Computed properties of Sc3NiZn2 (Cmmm)

The starting structure is a calculated one from the Alexandria database (agm005716116).

r2SCAN: meta-GGA DFT (our DFT code), gave the structure
HSE06: hybrid DFT (our DFT code), at the r2SCAN geometry
PBEsol: plane-wave DFT (our DFT code), relaxed for itself
PET-OMat-S: machine-learned potential, relaxed for itself

Computing times, on virtual CPUs of a shared AMD EPYC server
Method | k-points | One run
r2SCAN (our DFT code) | 8×8×11 | 66 s on 1 CPU
r2SCAN (VASP) | 8×8×11 | not given
PBEsol (our DFT code) | 8×8×11 | 36 s on 1 CPU
r2SCAN (our DFT code, second run) | 8×8×11 | 30 s on 1 CPU
HSE06 (our DFT code) | 8×8×10 | 63 s on 8 CPUs
HISS (our DFT code) | 8×8×10 | 55 s on 8 CPUs
PET-OMat-S | n/a | under 1 s on 1 CPU
One run is the wall time to compute the 6-atom cell from scratch, at fixed geometry with those k-points, plus any analysis of its bands, orbitals and charges, which differs between methods.

The properties listed below are for a state with no moment on Ni. HSE06 tends to make a metal's bands too wide and its moments too large, so a GGA is often nearer to measurement. The density of states is a broadened average over interpolated bands, and can be 20% or more from the value at the Fermi level itself.

The crystal is orthorhombic (Cmmm). Its primitive cell in extended XYZ format, in Å:
6
Lattice="2.3254 -6.8974 0 2.3254 6.8974 0 0 0 3.2644" pbc="T T T"
Sc 0 0 0
Sc 2.325 -2.148 0
Sc 2.325 2.148 0
Ni 2.325 0 1.632
Zn 2.325 -4.499 1.632
Zn 2.325 4.499 1.632

Property | r2SCAN | HSE06 | PBEsol | PET-OMat-S
Formation energy (eV/atom) | −0.437 | n/a | −0.418 | −0.419
Volume per atom (Å³) | 17.45 | n/a | 17.00 | 17.73
Bulk modulus (GPa) | n/a | n/a | 93 | 80
Density of states at E_F (states/eV per atom) | 0.67 | 0.54 | 0.72 | n/a
Shear modulus (GPa) | n/a | n/a | 44 | 41
Debye temperature from elasticity (K) | n/a | n/a | 372 | 361
Highest phonon at Γ (cm⁻¹) | n/a | n/a | 257 | 240

It has no band gap in r2SCAN. It has none in HSE06 or HISS either.

At 0 K, PBEsol finds no imaginary vibration at the zone centre.